Relaxed structures: Y15PbN16

A second Pb atom was put on Y sites at different distances from the first, in Pb-doped YN. All runs used one cell of 32 atoms, in which the atoms and the lattice relaxed.

Y15PbN16 (Im-3m), spin-polarized, relaxed in r2SCAN (VASP):
{"group": "Im-3m", "cell": {"a": 9.815}, "sites": [["N", "8c", 0.25, 0.25, 0.25], ["N", "12d", 0, 0.25, 0.5], ["N", "12e", 0, 0, 0.2606], ["Pb", "2a", 0, 0, 0], ["Y", "6b", 0, 0, 0.5], ["Y", "24h", 0, 0.2503, 0.2503]]}

Y15PbN16 (Im-3m), spin-polarized, relaxed in PBEsol (Quantum ESPRESSO) (doubtful):
{"group": "Im-3m", "cell": {"a": 9.726}, "sites": [["N", "8c", 0.25, 0.25, 0.25], ["N", "12d", 0, 0.25, 0.5], ["N", "12e", 0, 0, 0.2594], ["Pb", "2a", 0, 0, 0], ["Y", "6b", 0, 0, 0.5], ["Y", "24h", 0, 0.2504, 0.2504]]}

Y7PbN8 (Fmmm), close pair, relaxed in r2SCAN (VASP):
{"group": "Fmmm", "cell": {"a": 9.841, "b": 13.91, "c": 13.913}, "sites": [["N", "8i", 0, 0, 0.1246], ["N", "8i", 0, 0, 0.3623], ["N", "16k", 0.25, 0.125, 0.25], ["N", "16m", 0, 0.2456, 0.1301], ["N", "16o", 0.2389, 0.1256, 0], ["Pb", "8h", 0, 0.1282, 0.5], ["Y", "8h", 0, 0.1241, 0], ["Y", "16j", 0.25, 0.25, 0.1254], ["Y", "16m", 0, 0.1248, 0.2488], ["Y", "16n", 0.2489, 0, 0.3749]]}

Y7PbN8 (Fmmm), close pair, relaxed in PBEsol (Quantum ESPRESSO):
{"group": "Fmmm", "cell": {"a": 9.764, "b": 13.793, "c": 13.797}, "sites": [["N", "8i", 0, 0, 0.1246], ["N", "8i", 0, 0, 0.3625], ["N", "16k", 0.25, 0.1249, 0.25], ["N", "16m", 0, 0.2455, 0.1304], ["N", "16o", 0.2385, 0.1258, 0], ["Pb", "8h", 0, 0.1282, 0.5], ["Y", "8h", 0, 0.1241, 0], ["Y", "16j", 0.25, 0.25, 0.1254], ["Y", "16m", 0, 0.1248, 0.2488], ["Y", "16n", 0.2491, 0, 0.3749]]}

Y7PbN8 (P4/mmm), far pair, relaxed in r2SCAN (VASP):
{"group": "P4/mmm", "cell": {"a": 6.972, "c": 4.886}, "sites": [["N", "1b", 0, 0, 0.5], ["N", "1d", 0.5, 0.5, 0.5], ["N", "2e", 0, 0.5, 0.5], ["N", "4j", 0.26, 0.26, 0], ["Pb", "1a", 0, 0, 0], ["Y", "1c", 0.5, 0.5, 0], ["Y", "2f", 0, 0.5, 0], ["Y", "4k", 0.2513, 0.2513, 0.5]]}

Y7PbN8 (P4/mmm), far pair, relaxed in PBEsol (Quantum ESPRESSO):
{"group": "P4/mmm", "cell": {"a": 6.911, "c": 4.849}, "sites": [["N", "1b", 0, 0, 0.5], ["N", "1d", 0.5, 0.5, 0.5], ["N", "2e", 0, 0.5, 0.5], ["N", "4j", 0.2599, 0.2599, 0], ["Pb", "1a", 0, 0, 0], ["Y", "1c", 0.5, 0.5, 0], ["Y", "2f", 0, 0.5, 0], ["Y", "4k", 0.2513, 0.2513, 0.5]]}
